Orthorhombic In3Ga5P5As3 from first principles

The starting structure is that of GaP (F-43m), with 3/8 of the Ga replaced by In and 3/8 of the P replaced by As in one ordered arrangement.

Method
Structure relaxed by r2SCAN in the program VASP. Also run on that structure: the hybrid HSE06 (VASP). Relaxed separately: PBEsol (VASP).

Computing times, on virtual CPUs of a shared AMD EPYC server
Method | k-points | One run
r2SCAN (VASP) | 7×7×1 | 3.6 min on 8 CPUs
PBEsol (VASP) | 7×7×1 | 3.4 min on 4 CPUs
LAK (VASP) | 7×7×1 | 29 min on 4 CPUs
MVS (VASP) | 7×7×1 | 7.3 min on 2 CPUs
HSE06 (VASP) | 8×8×1 | 50 min on 16 CPUs
One run is the wall time to compute the 16-atom cell from scratch, at fixed geometry with those k-points, plus any analysis of its bands, orbitals and charges, which differs between methods. HSE06 (VASP) takes its exact exchange from every second k-point along each axis.

The formation energy's elemental references include orthorhombic P. Optical values are for the mean permittivity over polarisations, from direct transitions, broadened by 0.1 eV or more, and lack excitons, local fields and phonons. They have a k-mesh of their own (10×10×2), which can leave them a few per cent off. For HSE06 they come from the transitions of r2SCAN, all moved by the difference between the direct gaps, which can jump by a few tenths of an eV where that gap changes its k-point or its bands. The onset of absorption is not the band gap. In tests on known crystals, it was typically 23% too low in PBEsol and 8% too low in r2SCAN, but 9% too high with the hybrid HSE06.

Structure
data_In3Ga5P5As3
_symmetry_space_group_name_H-M 'Pmm2'
_symmetry_Int_Tables_number 25
_cell_length_a 4.014
_cell_length_b 4.02
_cell_length_c 22.94
_cell_angle_alpha 90
_cell_angle_beta 90
_cell_angle_gamma 90
loop_
_atom_site_label
_atom_site_fract_x
_atom_site_fract_y
_atom_site_fract_z
P1 0 0.5 0.8331
P2 0.5 0 0.4334
P3 0 0.5 0.2986
P4 0 0.5 0.0615
P5 0.5 0 0.9471
Ga1 0 0 0.0043
Ga2 0.5 0.5 0.8899
Ga3 0 0 0.4903
Ga4 0 0 0.2419
Ga5 0.5 0.5 0.1188
As1 0.5 0 0.6944
As2 0 0.5 0.5514
As3 0.5 0 0.1802
In1 0 0 0.7657
In2 0.5 0.5 0.6233
In3 0.5 0.5 0.366

Stability
At 0 K, the machine-learned potential MACE-MPA-0 finds no imaginary vibration in a supercell of 64 atoms.

Properties
Band gap (eV): r2SCAN gives 0.98, HSE06 gives 1.40, PBEsol gives 0.52
Formation energy (eV/atom): r2SCAN gives −0.422, PBEsol gives −0.280
Volume per atom (Å³): r2SCAN gives 23.14, PBEsol gives 22.95
Onset of strong absorption (10 per μm), in eV: r2SCAN gives 2.31, HSE06 gives 2.65, PBEsol gives 1.93

In r2SCAN the gap is direct; the valence edge is mainly As p and P p; the conduction edge is mainly Ga s and P s.